Relaxed structures: Sc2InN3

In Sc2InN3, every In atom was replaced by Al, Ga or Y. Each began in the structure of Sc2InN3, and the atoms and the lattice relaxed within its symmetry.

Sc2YN3 (I4/mmm), held on the lattice of Sc2InN3, relaxed in PBEsol (VASP):
{"group": "I4/mmm", "cell": {"a": 3.202, "c": 13.683}, "sites": [["N", "2a", 0, 0, 0], ["N", "4e", 0, 0, 0.3282], ["Sc", "4e", 0, 0, 0.1705], ["Y", "2b", 0, 0, 0.5]]}
